Relaxed structures: Ta16Nb4C15S

A second S atom was put on C sites at different distances from the first, in S-doped Ta4NbC4. All runs used one cell of 36 atoms, in which the atoms and the lattice relaxed.

Ta16Nb4C15S (Cm), relaxed in r2SCAN:
{"group": "Cm", "cell": {"a": 14.053, "b": 8.998, "c": 9.973, "beta": 134.79}, "sites": [["C", "2a", 0.1008, 0, 0.3008], ["C", "2a", 0.1037, 0.5, 0.308], ["C", "2a", 0.2006, 0, 0.0974], ["C", "2a", 0.2023, 0.5, 0.1015], ["C", "2a", 0.3007, 0, 0.9016], ["C", "2a", 0.3023, 0.5, 0.9012], ["C", "2a", 0.3989, 0.5, 0.6981], ["C", "4b", 0.1025, 0.252, 0.8033], ["C", "4b", 0.2036, 0.2491, 0.6008], ["C", "4b", 0.2994, 0.2501, 0.3991], ["C", "4b", 0.3983, 0.2489, 0.1967], ["Nb", "2a", 0.0091, 0.5, 0.0215], ["Nb", "2a", 0.4989, 0.5, 0], ["Nb", "4b", 0.0017, 0.2507, 0.5006], ["S", "2a", 0.3908, 0, 0.6994], ["Ta", "2a", 0.103, 0, 0.8113], ["Ta", "2a", 0.1159, 0.5, 0.8203], ["Ta", "2a", 0.1711, 0, 0.5877], ["Ta", "2a", 0.2054, 0.5, 0.605], ["Ta", "2a", 0.285, 0, 0.3745], ["Ta", "2a", 0.2923, 0.5, 0.3903], ["Ta", "2a", 0.4001, 0, 0.1906], ["Ta", "2a", 0.401, 0.5, 0.1937], ["Ta", "4b", 0.1011, 0.2483, 0.3106], ["Ta", "4b", 0.2099, 0.2517, 0.1095], ["Ta", "4b", 0.2923, 0.2489, 0.8907], ["Ta", "4b", 0.4003, 0.267, 0.6872]]}

Ta16Nb4C15S (Cm), relaxed in PBEsol:
{"group": "Cm", "cell": {"a": 13.975, "b": 8.946, "c": 9.915, "beta": 134.8}, "sites": [["C", "2a", 0.1005, 0, 0.3005], ["C", "2a", 0.1037, 0.5, 0.3078], ["C", "2a", 0.2002, 0, 0.0971], ["C", "2a", 0.2022, 0.5, 0.1016], ["C", "2a", 0.3005, 0, 0.9012], ["C", "2a", 0.3025, 0.5, 0.9014], ["C", "2a", 0.3992, 0.5, 0.6988], ["C", "4b", 0.1023, 0.2516, 0.8026], ["C", "4b", 0.2028, 0.2492, 0.6005], ["C", "4b", 0.2996, 0.2502, 0.3991], ["C", "4b", 0.3987, 0.2491, 0.1974], ["Nb", "2a", 0.0085, 0.5, 0.0203], ["Nb", "2a", 0.4993, 0.5, 0], ["Nb", "4b", 0.0014, 0.251, 0.5004], ["S", "2a", 0.3906, 0, 0.6995], ["Ta", "2a", 0.1026, 0, 0.8104], ["Ta", "2a", 0.1146, 0.5, 0.8189], ["Ta", "2a", 0.1733, 0, 0.5888], ["Ta", "2a", 0.2061, 0.5, 0.6059], ["Ta", "2a", 0.2858, 0, 0.3759], ["Ta", "2a", 0.2929, 0.5, 0.3911], ["Ta", "2a", 0.4, 0, 0.1907], ["Ta", "2a", 0.4007, 0.5, 0.1934], ["Ta", "4b", 0.1011, 0.2488, 0.3101], ["Ta", "4b", 0.2092, 0.2514, 0.1085], ["Ta", "4b", 0.2929, 0.2491, 0.8915], ["Ta", "4b", 0.4005, 0.2659, 0.6881]]}

Ta8Nb2C7S (Cm), close pair, relaxed in r2SCAN:
{"group": "Cm", "cell": {"a": 14.165, "b": 9.058, "c": 10.013, "beta": 134.61}, "sites": [["C", "2a", 0.0996, 0, 0.2969], ["C", "2a", 0.1057, 0.5, 0.3098], ["C", "2a", 0.2014, 0, 0.0997], ["C", "2a", 0.2096, 0.5, 0.105], ["C", "2a", 0.301, 0.5, 0.8995], ["C", "2a", 0.3975, 0.5, 0.6972], ["C", "4b", 0.1, 0.2524, 0.8017], ["C", "4b", 0.202, 0.2485, 0.5983], ["C", "4b", 0.2993, 0.2499, 0.3996], ["C", "4b", 0.3971, 0.2486, 0.1905], ["Nb", "2a", 0.0011, 0, 0.0025], ["Nb", "2a", 0.0314, 0.5, 0.0393], ["Nb", "4b", 0.4992, 0.2455, 0.4974], ["S", "2a", 0.3104, 0, 0.9072], ["S", "2a", 0.3887, 0, 0.7058], ["Ta", "2a", 0.0945, 0, 0.8092], ["Ta", "2a", 0.1123, 0.5, 0.8186], ["Ta", "2a", 0.1546, 0, 0.5609], ["Ta", "2a", 0.2046, 0.5, 0.5997], ["Ta", "2a", 0.2878, 0, 0.3781], ["Ta", "2a", 0.2954, 0.5, 0.3929], ["Ta", "2a", 0.4012, 0.5, 0.1951], ["Ta", "2a", 0.4117, 0, 0.2289], ["Ta", "4b", 0.1013, 0.249, 0.3107], ["Ta", "4b", 0.2124, 0.2501, 0.1112], ["Ta", "4b", 0.2849, 0.2666, 0.8819], ["Ta", "4b", 0.3997, 0.2659, 0.6855]]}

Ta8Nb2C7S (Cm), close pair, relaxed in PBEsol:
{"group": "Cm", "cell": {"a": 14.071, "b": 9.004, "c": 9.949, "beta": 134.58}, "sites": [["C", "2a", 0.0992, 0, 0.2958], ["C", "2a", 0.106, 0.5, 0.3105], ["C", "2a", 0.2014, 0, 0.0999], ["C", "2a", 0.2095, 0.5, 0.1052], ["C", "2a", 0.301, 0.5, 0.8994], ["C", "2a", 0.3982, 0.5, 0.6983], ["C", "4b", 0.0999, 0.2521, 0.8012], ["C", "4b", 0.2012, 0.2486, 0.5982], ["C", "4b", 0.2996, 0.25, 0.3995], ["C", "4b", 0.3978, 0.2488, 0.1925], ["Nb", "2a", 0.0013, 0, 0.002], ["Nb", "2a", 0.0305, 0.5, 0.0384], ["Nb", "4b", 0.4993, 0.2457, 0.4979], ["S", "2a", 0.3103, 0, 0.9049], ["S", "2a", 0.3873, 0, 0.7059], ["Ta", "2a", 0.0951, 0, 0.809], ["Ta", "2a", 0.1109, 0.5, 0.8171], ["Ta", "2a", 0.1554, 0, 0.561], ["Ta", "2a", 0.2054, 0.5, 0.6014], ["Ta", "2a", 0.2879, 0, 0.3793], ["Ta", "2a", 0.2959, 0.5, 0.394], ["Ta", "2a", 0.4007, 0.5, 0.1934], ["Ta", "2a", 0.4103, 0, 0.2241], ["Ta", "4b", 0.1014, 0.2494, 0.31], ["Ta", "4b", 0.2116, 0.2501, 0.1103], ["Ta", "4b", 0.2865, 0.2653, 0.8842], ["Ta", "4b", 0.3996, 0.2648, 0.6864]]}

Ta8Nb2C7S (C2/m), middle pair, relaxed in r2SCAN:
{"group": "C2/m", "cell": {"a": 14.113, "b": 9.052, "c": 10.026, "beta": 134.48}, "sites": [["C", "4i", 0.1009, 0.5, 0.8981], ["C", "4i", 0.1018, 0, 0.9047], ["C", "4i", 0.2011, 0, 0.3026], ["C", "8j", 0.1001, 0.2516, 0.396], ["C", "8j", 0.2018, 0.2474, 0.8041], ["Nb", "2a", 0, 0, 0], ["Nb", "2b", 0, 0.5, 0], ["Nb", "4h", 0, 0.2463, 0.5], ["S", "4i", 0.1981, 0.5, 0.3101], ["Ta", "4i", 0.0788, 0.5, 0.4051], ["Ta", "4i", 0.0871, 0, 0.375], ["Ta", "4i", 0.2068, 0, 0.823], ["Ta", "4i", 0.2082, 0.5, 0.8102], ["Ta", "8j", 0.0993, 0.2535, 0.8904], ["Ta", "8j", 0.2145, 0.2319, 0.3155]]}

Ta8Nb2C7S (C2/m), middle pair, relaxed in PBEsol:
{"group": "C2/m", "cell": {"a": 14.036, "b": 9.001, "c": 9.968, "beta": 134.52}, "sites": [["C", "4i", 0.1006, 0.5, 0.3978], ["C", "4i", 0.102, 0, 0.4054], ["C", "4i", 0.2009, 0, 0.8017], ["C", "8j", 0.0997, 0.2513, 0.8964], ["C", "8j", 0.2011, 0.2478, 0.3031], ["Nb", "2c", 0, 0, 0.5], ["Nb", "2d", 0, 0.5, 0.5], ["Nb", "4g", 0, 0.2465, 0], ["S", "4i", 0.1982, 0.5, 0.8101], ["Ta", "4i", 0.0806, 0.5, 0.9044], ["Ta", "4i", 0.0878, 0, 0.8748], ["Ta", "4i", 0.2069, 0, 0.3222], ["Ta", "4i", 0.2077, 0.5, 0.3093], ["Ta", "8j", 0.0996, 0.2528, 0.3915], ["Ta", "8j", 0.2137, 0.2331, 0.8146]]}

Ta8Nb2C7S (Cc), far pair, relaxed in r2SCAN:
{"group": "Cc", "cell": {"a": 14.109, "b": 9.053, "c": 10.044, "beta": 134.47}, "sites": [["C", "4a", 0.0241, 0.1245, 0.1969], ["C", "4a", 0.2263, 0.1268, 0.802], ["C", "4a", 0.2289, 0.3773, 0.3081], ["C", "4a", 0.3291, 0.124, 0.5992], ["C", "4a", 0.3314, 0.3744, 0.1044], ["C", "4a", 0.4252, 0.1258, 0.3987], ["C", "4a", 0.4277, 0.3743, 0.9005], ["Nb", "4a", 0.1259, 0.1263, 0.502], ["Nb", "4a", 0.1361, 0.3765, 0.0213], ["S", "4a", 0.0158, 0.3775, 0.6968], ["Ta", "4a", 0.0253, 0.3552, 0.186], ["Ta", "4a", 0.027, 0.1075, 0.6917], ["Ta", "4a", 0.2298, 0.1228, 0.3146], ["Ta", "4a", 0.2439, 0.3727, 0.8252], ["Ta", "4a", 0.2963, 0.1284, 0.0882], ["Ta", "4a", 0.3315, 0.3769, 0.6054], ["Ta", "4a", 0.409, 0.1234, 0.8709], ["Ta", "4a", 0.4167, 0.3744, 0.3881]]}

Ta8Nb2C7S (Cc), far pair, relaxed in PBEsol:
{"group": "Cc", "cell": {"a": 14.027, "b": 9.001, "c": 9.98, "beta": 134.52}, "sites": [["C", "4a", 0.0209, 0.3769, 0.6921], ["C", "4a", 0.0239, 0.1264, 0.1988], ["C", "4a", 0.2254, 0.1245, 0.8021], ["C", "4a", 0.3222, 0.1255, 0.5996], ["C", "4a", 0.325, 0.3741, 0.1016], ["C", "4a", 0.4196, 0.1254, 0.3959], ["C", "4a", 0.4218, 0.3761, 0.9013], ["Nb", "4a", 0.1149, 0.3766, 0.9799], ["Nb", "4a", 0.124, 0.1265, 0.4984], ["S", "4a", 0.2342, 0.3772, 0.3025], ["Ta", "4a", 0.0077, 0.3732, 0.1767], ["Ta", "4a", 0.0207, 0.1233, 0.6865], ["Ta", "4a", 0.2235, 0.1088, 0.3088], ["Ta", "4a", 0.2246, 0.3567, 0.8134], ["Ta", "4a", 0.3324, 0.1253, 0.1105], ["Ta", "4a", 0.3397, 0.3765, 0.6268], ["Ta", "4a", 0.418, 0.1235, 0.894], ["Ta", "4a", 0.4516, 0.3721, 0.4111]]}
